Relaxed structures: MoN

In MoN, one Mo atom in 18 was replaced by La or Er. All runs used one cell of 36 atoms, in which the atoms and the lattice relaxed.

La substituting for Mo in MoN (P3m1), 1 in 18, relaxed in r2SCAN:
{"group": "R3m", "cell": {"a": 8.67, "c": 17.482}, "sites": [["La", "3a", 0, 0, 0.997], ["Mo", "3a", 0, 0, 0.1662], ["Mo", "3a", 0, 0, 0.3283], ["Mo", "3a", 0, 0, 0.5021], ["Mo", "3a", 0, 0, 0.6614], ["Mo", "3a", 0, 0, 0.8261], ["Mo", "18c", 0.0019, 0.335, 0.1675], ["Mo", "18c", 0.0029, 0.3542, 0.0031], ["N", "9b", 0.098, 0.549, 0.7585], ["N", "9b", 0.1027, 0.5514, 0.5694], ["N", "9b", 0.1075, 0.5538, 0.2497], ["N", "9b", 0.1094, 0.2188, 0.4269], ["N", "9b", 0.1098, 0.2196, 0.2475], ["N", "9b", 0.11, 0.2199, 0.7464]]}

La substituting for Mo in MoN (P3m1), 1 in 18, relaxed in PBEsol:
{"group": "R3m", "cell": {"a": 8.639, "c": 17.196}, "sites": [["La", "3a", 0, 0, 0.9985], ["Mo", "3a", 0, 0, 0.1689], ["Mo", "3a", 0, 0, 0.3332], ["Mo", "3a", 0, 0, 0.5011], ["Mo", "3a", 0, 0, 0.6636], ["Mo", "3a", 0, 0, 0.8276], ["Mo", "18c", 0.0006, 0.3465, 0.0012], ["Mo", "18c", 0.0023, 0.3351, 0.1671], ["N", "9b", 0.0968, 0.5484, 0.758], ["N", "9b", 0.0991, 0.5495, 0.5724], ["N", "9b", 0.1095, 0.219, 0.422], ["N", "9b", 0.1102, 0.2204, 0.7466], ["N", "9b", 0.1103, 0.2205, 0.2497], ["N", "9b", 0.1105, 0.5553, 0.2503]]}

La substituting for Mo in MoN (P3m1), 1 in 18, relaxed in r2SCAN+SOC:
{"group": "R3m", "cell": {"a": 8.672, "c": 17.472}, "sites": [["La", "3a", 0, 0, 0.997], ["Mo", "3a", 0, 0, 0.1663], ["Mo", "3a", 0, 0, 0.3286], ["Mo", "3a", 0, 0, 0.502], ["Mo", "3a", 0, 0, 0.6615], ["Mo", "3a", 0, 0, 0.8261], ["Mo", "18c", 0.0019, 0.335, 0.1675], ["Mo", "18c", 0.0028, 0.3539, 0.003], ["N", "9b", 0.0981, 0.549, 0.7585], ["N", "9b", 0.1025, 0.5513, 0.5696], ["N", "9b", 0.1077, 0.5538, 0.2497], ["N", "9b", 0.1094, 0.2188, 0.4267], ["N", "9b", 0.1098, 0.2197, 0.2476], ["N", "9b", 0.11, 0.22, 0.7464]]}

La substituting for Mo in MoN (P3m1), 1 in 18, relaxed in HSEsol:
{"group": "R3m", "cell": {"a": 8.552, "c": 17.267}, "sites": [["La", "3a", 0, 0, 0.997], ["Mo", "3a", 0, 0, 0.1651], ["Mo", "3a", 0, 0, 0.3272], ["Mo", "3a", 0, 0, 0.5027], ["Mo", "3a", 0, 0, 0.6617], ["Mo", "3a", 0, 0, 0.8264], ["Mo", "18c", 0, 0.3315, 0.501], ["Mo", "18c", 0.006, 0.3557, 0.0031], ["N", "9b", 0.0963, 0.5482, 0.7576], ["N", "9b", 0.1015, 0.5508, 0.5703], ["N", "9b", 0.1066, 0.5533, 0.2497], ["N", "9b", 0.1096, 0.2191, 0.4277], ["N", "9b", 0.1096, 0.2192, 0.2465], ["N", "9b", 0.1103, 0.2206, 0.7465]]}
